Relaxed structures: Hf2ZrC3

Films of Hf2ZrC3 with (10-10) faces were cut to different thicknesses. Each has the bulk's composition, and bare surfaces. Indices refer to the conventional cell of the ordered crystal (P-3m1). On the cubic axes of the simpler crystal in which Zr and Hf aren't told apart, (10-10) is of the type {211}. The in-plane lattice was held at the bulk's, and all atoms relaxed.

The (10-10) surface of Hf2ZrC3 (P-3m1), 5.7 Å film, relaxed in PBEsol:
12
Lattice="3.2724 0 0 0 8.0138 0 0 0 17.7234" pbc="T T F"
C 0 1.188 6.701
Hf 0 5.344 6.753
Zr 1.636 0.05 7.43
C 1.636 4.169 7.432
Hf 0 2.649 8.25
C 0 6.616 8.467
C 1.636 1.398 9.257
Hf 1.636 5.365 9.473
C 0 3.845 10.292
Zr 0 7.964 10.294
Hf 1.636 2.67 10.971
C 1.636 6.826 11.022

The (10-10) surface of Hf2ZrC3 (P-3m1), 8.5 Å film, relaxed in PBEsol:
18
Lattice="3.2724 0 0 0 8.0138 0 0 0 20.5575" pbc="T T F"
C 0 1.234 6.716
Hf 0 5.264 6.708
C 1.636 4.127 7.419
Zr 1.636 0.056 7.46
Hf 0 2.645 8.335
C 0 6.614 8.359
C 1.636 1.35 9.303
Hf 1.636 5.338 9.41
Zr 0 0 10.279
C 0 4.007 10.279
Hf 1.636 2.676 11.147
C 1.636 6.663 11.254
C 0 1.4 12.198
Hf 0 5.369 12.223
C 1.636 3.887 13.138
Zr 1.636 7.957 13.097
Hf 0 2.75 13.85
C 0 6.78 13.841

The (10-10) surface of Hf2ZrC3 (P-3m1), 11.3 Å film, relaxed in PBEsol:
24
Lattice="3.2724 0 0 0 8.0138 0 0 0 23.3915" pbc="T T F"
C 0 1.225 6.718
Hf 0 5.253 6.696
C 1.636 4.117 7.416
Zr 1.636 0.054 7.478
C 0 6.601 8.346
Hf 0 2.64 8.354
C 1.636 1.356 9.303
Hf 1.636 5.325 9.393
C 0 3.999 10.286
Zr 0 8.006 10.305
Hf 1.636 2.679 11.193
C 1.636 6.667 11.22
C 0 1.347 12.171
Hf 0 5.335 12.199
Zr 1.636 0.008 13.087
C 1.636 4.015 13.105
Hf 0 2.688 13.999
C 0 6.657 14.088
C 1.636 1.413 15.046
Hf 1.636 5.374 15.037
Zr 0 7.96 15.914
C 0 3.897 15.976
Hf 1.636 2.761 16.696
C 1.636 6.789 16.673
